Relaxed structures: MgS

One point defect at a time was put into MgS: S vacancy; S interstitial; Cu interstitial. The perfect cell has 32 atoms. Its lattice was held, and the atoms relaxed.

A neutral S vacancy in MgS (Fm-3m), 32-atom cell, relaxed in PBEsol (VASP):
{"group": "Im-3m", "cell": {"a": 10.355}, "sites": [["Mg", "8c", 0.25, 0.25, 0.25], ["Mg", "12d", 0, 0.25, 0.5], ["Mg", "12e", 0, 0, 0.2431], ["S", "6b", 0, 0, 0.5], ["S", "24h", 0, 0.249, 0.249]]}

A neutral S interstitial in MgS (Fm-3m), 32-atom cell, relaxed in PBEsol (VASP):
{"group": "R-3m", "cell": {"a": 14.644, "c": 8.968}, "sites": [["Mg", "3b", 0, 0, 0.5], ["Mg", "9d", 0, 0.5, 0.5], ["Mg", "18g", 0, 0.2513, 0.5], ["Mg", "18h", 0.0903, 0.1805, 0.1784], ["S", "6c", 0, 0, 0.1111], ["S", "9e", 0, 0.5, 0], ["S", "18f", 0, 0.2479, 0], ["S", "18h", 0.087, 0.1741, 0.6553]]}

A neutral Cu interstitial in MgS (Fm-3m), 32-atom cell, relaxed in PBEsol (VASP):
{"group": "I-43m", "cell": {"a": 10.355}, "sites": [["Cu", "2a", 0, 0, 0], ["Mg", "8c", 0.1409, 0.1409, 0.1409], ["Mg", "24g", 0.1229, 0.1229, 0.6256], ["S", "8c", 0.1269, 0.1269, 0.8731], ["S", "24g", 0.1212, 0.374, 0.626]]}
